Crystal record: La5CS4 (I4/m)

The starting structure is a calculated one from the Alexandria database (agm006096867).

r2SCAN: meta-GGA DFT (our DFT code), gave the structure
HSE06: hybrid DFT (our DFT code), at the r2SCAN geometry
PBEsol: plane-wave DFT (our DFT code), relaxed for itself

Computing times, on virtual CPUs of a shared AMD EPYC server
Method | k-points | One run
r2SCAN (our DFT code) | 7×7×7 | 99 s on 1 CPU
PBEsol (our DFT code) | 7×7×7 | 63 s on 1 CPU
r2SCAN+SOC (our DFT code) | 7×7×7 | 2.7 min on 2 CPUs
HSE06 (our DFT code) | 7×7×7 | 2.7 min on 12 CPUs
One run is the wall time to compute the 10-atom cell from scratch, at fixed geometry with those k-points, plus any analysis of its bands, orbitals and charges, which differs between methods.

The formation energy's elemental references include diamond-cubic C and the S8 molecule. HSE06 tends to make a metal's bands too wide and its moments too large, so a GGA is often nearer to measurement. The density of states is a broadened average over interpolated bands, and can be 20% or more from the value at the Fermi level itself.

data_La5CS4
_symmetry_space_group_name_H-M 'I4/m'
_symmetry_Int_Tables_number 87
_cell_length_a 9.213
_cell_length_b 9.213
_cell_length_c 5.852
_cell_angle_alpha 90
_cell_angle_beta 90
_cell_angle_gamma 90
loop_
_atom_site_label
_atom_site_fract_x
_atom_site_fract_y
_atom_site_fract_z
C1 0 0 0.5
S1 0.3017 0.0951 0
La1 0 0 0
La2 0.2231 0.4076 0

At 0 K, PBEsol finds no imaginary vibration at the zone centre, though the machine-learned potential MACE-MPA-0 finds it unstable, with imaginary vibration at the zone centre (down to 65i cm⁻¹).

Formation energy (eV/atom): r2SCAN gives −2.035, PBEsol gives −1.808
Volume per atom (Å³): r2SCAN gives 24.83, PBEsol gives 23.80
Bulk modulus (GPa): PBEsol gives 90
Density of states at E_F (states/eV per atom): r2SCAN gives 0.43, HSE06 gives 0.36, PBEsol gives 0.43
Shear modulus (GPa): PBEsol gives 48
Debye temperature from elasticity (K): PBEsol gives 331

It has no band gap in r2SCAN, and the states at the Fermi level are mainly La d. It has none in HSE06 either. r2SCAN in the program GPAW has no result, as it didn't converge within the allowed steps. PBEsol in the program GPAW has no result, as it didn't converge within the allowed steps.